Ta2ZrMoC2 (P3m1)

This crystal was modelled from Ta2VMoC2 (P3m1; itself made from Ta2C by substitution) by replacing V by Zr.

We optimised the atoms and lattice with plane-wave r2SCAN in VASP, keeping the symmetry. For comparison we relaxed it with PBEsol (VASP) and the machine-learned potential PET-OMAD-S.

Computing times, on virtual CPUs of a shared Intel Xeon server
Method | k-points | One run
r2SCAN (VASP) | 15×15×4 | 5.5 min on 1 CPU
PBEsol (VASP) | 15×15×4 | 2.1 min on 1 CPU
SCAN (VASP) | 15×15×4 | 4 min on 2 CPUs
PET-OMAD-S | n/a | under 1 s on 1 CPU
One run is the wall time to compute the 6-atom cell from scratch, at fixed geometry with those k-points, plus any analysis of its bands, orbitals and charges, which differs between methods.

The formation energy's elemental references include diamond-cubic C. The density of states is a broadened average over interpolated bands, and can be 20% or more from the value at the Fermi level itself.

data_Ta2ZrMoC2
_symmetry_space_group_name_H-M 'P3m1'
_symmetry_Int_Tables_number 156
_cell_length_a 3.136
_cell_length_b 3.136
_cell_length_c 9.959
_cell_angle_alpha 90
_cell_angle_beta 90
_cell_angle_gamma 120
loop_
_atom_site_label
_atom_site_fract_x
_atom_site_fract_y
_atom_site_fract_z
C1 0.3333 0.6667 0.0086
C2 0.3333 0.6667 0.4835
Zr1 0.6667 0.3333 0.6231
Mo1 0 0 0.3689
Ta1 0.6667 0.3333 0.133
Ta2 0 0 0.8828

Property | r2SCAN | PBEsol | PET-OMAD-S
Formation energy (eV/atom) | −0.554 | −0.511 | −0.533
Volume per atom (Å³) | 14.14 | 13.85 | 13.85
Bulk modulus (GPa) | n/a | n/a | 208
Density of states at E_F (states/eV per atom) | 0.55 | 0.57 | n/a

It has no band gap in r2SCAN, and the states at the Fermi level are mainly Ta d and Mo d.

At 0 K, PET-OMAD-S finds no imaginary vibration in a supercell of 24 atoms.